Relaxed structures: Mg3Rh4Al

In Mg3Rh4Al, every Rh atom was replaced by Cu or Au. Each began in the structure of Mg3Rh4Al, and the atoms and the lattice relaxed within its symmetry.

Mg3Rh4Al (P4/mmm), relaxed in PBEsol (our DFT code):
{"group": "P4/mmm", "cell": {"a": 3.035, "c": 12.351}, "sites": [["Al", "1b", 0, 0, 0.5], ["Mg", "1a", 0, 0, 0], ["Mg", "2g", 0, 0, 0.2532], ["Rh", "2h", 0.5, 0.5, 0.1274], ["Rh", "2h", 0.5, 0.5, 0.3851]]}

Mg3Rh4Al (P4/mmm), relaxed in optB86b-vdW (VASP):
{"group": "P4/mmm", "cell": {"a": 3.05, "c": 12.384}, "sites": [["Al", "1b", 0, 0, 0.5], ["Mg", "1a", 0, 0, 0], ["Mg", "2g", 0, 0, 0.2531], ["Rh", "2h", 0.5, 0.5, 0.1274], ["Rh", "2h", 0.5, 0.5, 0.3848]]}

Mg3Rh4Al (P4/mmm), relaxed in mBEEF (VASP):
{"group": "P4/mmm", "cell": {"a": 3.029, "c": 12.309}, "sites": [["Al", "1b", 0, 0, 0.5], ["Mg", "1a", 0, 0, 0], ["Mg", "2g", 0, 0, 0.2528], ["Rh", "2h", 0.5, 0.5, 0.127], ["Rh", "2h", 0.5, 0.5, 0.3851]]}

Mg3Rh4Al (P4/mmm), relaxed in r2SCAN+D3(BJ)-ATM+SOC (our DFT code):
{"group": "P4/mmm", "cell": {"a": 3.036, "c": 12.316}, "sites": [["Al", "1b", 0, 0, 0.5], ["Mg", "1a", 0, 0, 0], ["Mg", "2g", 0, 0, 0.253], ["Rh", "2h", 0.5, 0.5, 0.1273], ["Rh", "2h", 0.5, 0.5, 0.3845]]}

Mg3Cu4Al (P4/mmm), relaxed in PBEsol (our DFT code):
{"group": "P4/mmm", "cell": {"a": 3.021, "c": 12.652}, "sites": [["Al", "1b", 0, 0, 0.5], ["Cu", "2h", 0.5, 0.5, 0.1275], ["Cu", "2h", 0.5, 0.5, 0.391], ["Mg", "1a", 0, 0, 0], ["Mg", "2g", 0, 0, 0.2554]]}

Mg3Cu4Al (P4/mmm), relaxed in optB86b-vdW (VASP):
{"group": "P4/mmm", "cell": {"a": 3.044, "c": 12.7}, "sites": [["Al", "1b", 0, 0, 0.5], ["Cu", "2h", 0.5, 0.5, 0.1276], ["Cu", "2h", 0.5, 0.5, 0.3897], ["Mg", "1a", 0, 0, 0], ["Mg", "2g", 0, 0, 0.2551]]}

Mg3Cu4Al (P4/mmm), relaxed in r2SCAN+D3(BJ)-ATM+SOC (our DFT code):
{"group": "P4/mmm", "cell": {"a": 3.015, "c": 12.592}, "sites": [["Al", "1b", 0, 0, 0.5], ["Cu", "2h", 0.5, 0.5, 0.1275], ["Cu", "2h", 0.5, 0.5, 0.3902], ["Mg", "1a", 0, 0, 0], ["Mg", "2g", 0, 0, 0.2553]]}

Mg3Au4Al (P4/mmm), relaxed in PBEsol (our DFT code):
{"group": "P4/mmm", "cell": {"a": 3.205, "c": 13.181}, "sites": [["Al", "1b", 0, 0, 0.5], ["Au", "2h", 0.5, 0.5, 0.1266], ["Au", "2h", 0.5, 0.5, 0.3853], ["Mg", "1a", 0, 0, 0], ["Mg", "2g", 0, 0, 0.2526]]}

Mg3Au4Al (P4/mmm), relaxed in optB86b-vdW (VASP):
{"group": "P4/mmm", "cell": {"a": 3.229, "c": 13.186}, "sites": [["Al", "1b", 0, 0, 0.5], ["Au", "2h", 0.5, 0.5, 0.1267], ["Au", "2h", 0.5, 0.5, 0.3839], ["Mg", "1a", 0, 0, 0], ["Mg", "2g", 0, 0, 0.2525]]}

Mg3Au4Al (P4/mmm), relaxed in mBEEF (VASP):
{"group": "P4/mmm", "cell": {"a": 3.178, "c": 13.178}, "sites": [["Al", "1b", 0, 0, 0.5], ["Au", "2h", 0.5, 0.5, 0.1267], ["Au", "2h", 0.5, 0.5, 0.386], ["Mg", "1a", 0, 0, 0], ["Mg", "2g", 0, 0, 0.253]]}

Mg3Au4Al (P4/mmm), relaxed in r2SCAN+D3(BJ)-ATM+SOC (our DFT code):
{"group": "P4/mmm", "cell": {"a": 3.189, "c": 13.195}, "sites": [["Al", "1b", 0, 0, 0.5], ["Au", "2h", 0.5, 0.5, 0.1266], ["Au", "2h", 0.5, 0.5, 0.3852], ["Mg", "1a", 0, 0, 0], ["Mg", "2g", 0, 0, 0.2528]]}

Mg3Cu4Al (P4/mmm), held on the lattice of Mg3Rh4Al, relaxed in r2SCAN (our DFT code):
{"group": "P4/mmm", "cell": {"a": 3.044, "c": 12.359}, "sites": [["Al", "1b", 0, 0, 0.5], ["Cu", "2h", 0.5, 0.5, 0.1271], ["Cu", "2h", 0.5, 0.5, 0.3898], ["Mg", "1a", 0, 0, 0], ["Mg", "2g", 0, 0, 0.2546]]}

Mg3Cu4Al (P4/mmm), held on the lattice of Mg3Rh4Al, relaxed in PBEsol (our DFT code):
{"group": "P4/mmm", "cell": {"a": 3.035, "c": 12.351}, "sites": [["Al", "1b", 0, 0, 0.5], ["Cu", "2h", 0.5, 0.5, 0.1271], ["Cu", "2h", 0.5, 0.5, 0.3899], ["Mg", "1a", 0, 0, 0], ["Mg", "2g", 0, 0, 0.2546]]}

Mg3Cu4Al (P4/mmm), held on the lattice of Mg3Rh4Al, relaxed in optB86b-vdW (VASP):
{"group": "P4/mmm", "cell": {"a": 3.05, "c": 12.384}, "sites": [["Al", "1b", 0, 0, 0.5], ["Cu", "2h", 0.5, 0.5, 0.1273], ["Cu", "2h", 0.5, 0.5, 0.3886], ["Mg", "1a", 0, 0, 0], ["Mg", "2g", 0, 0, 0.2543]]}

Mg3Cu4Al (P4/mmm), held on the lattice of Mg3Rh4Al, relaxed in r2SCAN+D3(BJ)-ATM+SOC (our DFT code):
{"group": "P4/mmm", "cell": {"a": 3.036, "c": 12.316}, "sites": [["Al", "1b", 0, 0, 0.5], ["Cu", "2h", 0.5, 0.5, 0.1271], ["Cu", "2h", 0.5, 0.5, 0.3894], ["Mg", "1a", 0, 0, 0], ["Mg", "2g", 0, 0, 0.2545]]}
